Relaxed structures: TiTaGe2Si2

In TiTaGe2Si2, every Ta atom was replaced by V, Nb or Hf. Each began in the structure of TiTaGe2Si2, and the atoms and the lattice relaxed within its symmetry.

TiVGe2Si2 (C2), relaxed in r2SCAN (VASP):
{"group": "C2", "cell": {"a": 4.79, "b": 8.299, "c": 4.893, "beta": 119.2}, "sites": [["Ge", "2a", 0, 0.1632, 0], ["Ge", "2b", 0, 0.9117, 0.5], ["Si", "2a", 0, 0.8351, 0], ["Si", "2b", 0, 0.5874, 0.5], ["Ti", "2b", 0, 0.2509, 0.5], ["V", "2a", 0, 0.5016, 0]]}

TiVGe2Si2 (C2), relaxed in PBEsol (GPAW):
{"group": "C2", "cell": {"a": 4.781, "b": 8.24, "c": 4.89, "beta": 119.18}, "sites": [["Ge", "2a", 0, 0.165, 0], ["Ge", "2b", 0, 0.9133, 0.5], ["Si", "2a", 0, 0.8334, 0], ["Si", "2b", 0, 0.5857, 0.5], ["Ti", "2b", 0, 0.2509, 0.5], ["V", "2a", 0, 0.5017, 0]]}

TiVGe2Si2 (C2), relaxed in optB88-vdW (CP2K):
{"group": "C2", "cell": {"a": 4.893, "b": 8.47, "c": 4.951, "beta": 119.5}, "sites": [["Ge", "2a", 0, 0.1655, 0], ["Ge", "2b", 0, 0.9141, 0.5], ["Si", "2a", 0, 0.8318, 0], ["Si", "2b", 0, 0.5842, 0.5], ["Ti", "2b", 0, 0.2518, 0.5], ["V", "2a", 0, 0.5026, 0]]}

TiNbGe2Si2 (C2), relaxed in r2SCAN (VASP):
{"group": "C2", "cell": {"a": 4.905, "b": 8.5, "c": 4.99, "beta": 119.24}, "sites": [["Ge", "2a", 0, 0.1616, 0], ["Ge", "2b", 0, 0.9056, 0.5], ["Nb", "2a", 0, 0.5013, 0], ["Si", "2a", 0, 0.8374, 0], ["Si", "2b", 0, 0.5933, 0.5], ["Ti", "2b", 0, 0.2508, 0.5]]}

TiNbGe2Si2 (C2), relaxed in optB88-vdW (CP2K):
{"group": "C2", "cell": {"a": 4.995, "b": 8.657, "c": 5.045, "beta": 119.43}, "sites": [["Ge", "2a", 0, 0.1635, 0], ["Ge", "2b", 0, 0.9076, 0.5], ["Nb", "2a", 0, 0.5019, 0], ["Si", "2a", 0, 0.8348, 0], ["Si", "2b", 0, 0.5904, 0.5], ["Ti", "2b", 0, 0.2518, 0.5]]}

TiHfGe2Si2 (C2), relaxed in optB88-vdW (CP2K):
{"group": "C2", "cell": {"a": 5.115, "b": 8.766, "c": 5.13, "beta": 119.82}, "sites": [["Ge", "2a", 0, 0.1648, 0], ["Ge", "2b", 0, 0.911, 0.5], ["Hf", "2a", 0, 0.5018, 0], ["Si", "2a", 0, 0.834, 0], ["Si", "2b", 0, 0.5858, 0.5], ["Ti", "2b", 0, 0.2527, 0.5]]}

TiHfGe2Si2 (C2), held on the lattice of TiTaGe2Si2, relaxed in r2SCAN (VASP):
{"group": "C2", "cell": {"a": 4.898, "b": 8.492, "c": 4.981, "beta": 119.24}, "sites": [["Ge", "2a", 0, 0.1617, 0], ["Ge", "2b", 0, 0.9086, 0.5], ["Hf", "2a", 0, 0.5006, 0], ["Si", "2a", 0, 0.8368, 0], ["Si", "2b", 0, 0.5909, 0.5], ["Ti", "2b", 0, 0.2514, 0.5]]}

TiHfGe2Si2 (C2), held on the lattice of TiTaGe2Si2, relaxed in PBEsol (GPAW):
{"group": "C2", "cell": {"a": 4.881, "b": 8.414, "c": 4.979, "beta": 119.16}, "sites": [["Ge", "2a", 0, 0.163, 0], ["Ge", "2b", 0, 0.9101, 0.5], ["Hf", "2a", 0, 0.5007, 0], ["Si", "2a", 0, 0.8358, 0], ["Si", "2b", 0, 0.5891, 0.5], ["Ti", "2b", 0, 0.2514, 0.5]]}

TiHfGe2Si2 (C2), held on the lattice of TiTaGe2Si2, relaxed in optB88-vdW (CP2K):
{"group": "C2", "cell": {"a": 4.995, "b": 8.683, "c": 5.03, "beta": 119.48}, "sites": [["Ge", "2a", 0, 0.1643, 0], ["Ge", "2b", 0, 0.9101, 0.5], ["Hf", "2a", 0, 0.5015, 0], ["Si", "2a", 0, 0.8342, 0], ["Si", "2b", 0, 0.5875, 0.5], ["Ti", "2b", 0, 0.2524, 0.5]]}
